Trigonal Mo3Rh2Pt from first principles

This crystal was built from Ru3Rh2Pt (P3m1; itself made from Rh by substitution) by replacing Ru by Mo.

How was it computed?
The geometry is from r2SCAN (our DFT code, 500 eV cutoff) under symmetry constraints. Values from the hybrid HSE06 (our DFT code) follow a separate relaxation.

Computing times, on virtual CPUs of a shared AMD EPYC server
Method | k-points | One run
r2SCAN (our DFT code) | 16×16×3 | 82 s on 1 CPU
MS2 (VASP) | 16×16×3 | not given
mBEEF (VASP) | 16×16×3 | not given
HSE06 (our DFT code) | 13×13×3 | 76 s on 6 CPUs
One run is the wall time to compute the 6-atom cell from scratch, at fixed geometry with those k-points, plus any analysis of its bands, orbitals and charges, which differs between methods.

A machine-learned potential finds that this structure, once disturbed, distorts and gains at least 25 meV per atom. The plasma energy is the unscreened one, from the bands' slopes on the Fermi surface, which was sampled on a fine grid of its own, and not on the k-mesh. It is not the plasmon's energy, which is shifted by transitions between bands. Among metals that have been measured, Drude fits to optical data mostly come within 10% of such values for simple and noble metals. They are up to about 40% lower for transition metals and their compounds, and lower still for strongly correlated ones. The mean over directions is a root mean square, and can be far from the value in any one direction: here the values in the basal plane and along c differ by a factor of up to 1.9. Spin-orbit coupling can matter with Pt: in tests on metals with 5d elements, it lowered the plasma energy by 5% typically and 17% at most. The product ρλ of resistivity and mean free path follows from the Fermi surface alone, which was sampled on a fine grid of its own, and not on the k-mesh. It assumes one mean free path λ for all electrons, and gives neither ρ nor λ by itself. The smaller it is, the less resistivity a thin film's or wire's surfaces add. As a guide to real films it is rough: among metals that have been measured, fits to resistivity against thickness match it for some, and are larger for most, at times tenfold. The mean over directions is a harmonic one, and can be far from the value in any one direction: here the values in the basal plane and along c differ by a factor of up to 3.1. Spin-orbit coupling can matter with Pt: in tests on W and Pt, it raised ρλ by 10 to 25%. HSE06 tends to make a metal's bands too wide and its moments too large, so a GGA is often nearer to measurement.

Where are the atoms?
The crystal is trigonal (P3m1). Its primitive cell in JSON:
{"lattice_angstrom": [[2.7466, 0.0, 0.0], [-1.3733, 2.3786, 0.0], [0.0, 0.0, 13.7282]], "species": ["Mo", "Mo", "Mo", "Rh", "Rh", "Pt"], "fractional": [[0.0, 0.0, 0.0079], [0.0, 0.0, 0.5014], [0.6667, 0.3333, 0.8274], [0.3333, 0.6667, 0.1627], [0.3333, 0.6667, 0.6644], [0.6667, 0.3333, 0.3362]]}

What does the calculation predict?
Property | Method and value
Formation energy (eV/atom) | r2SCAN gives −0.011, HSE06 gives 0.001
Volume per atom (Å³) | r2SCAN gives 14.95, HSE06 gives 14.73
Drude plasma energy (mean over directions), in eV | r2SCAN gives 6.03
Resistivity times mean free path, ρλ (mean over directions), in 10⁻¹⁶ Ω m² | r2SCAN gives 6.67

It has no band gap in r2SCAN, and the states at the Fermi level are mainly Mo d and Rh d. It has none in HSE06 either.

What is known of its stability?
At 0 K, the machine-learned potential SevenNet-l3i5 finds a vibration that is very soft or unstable.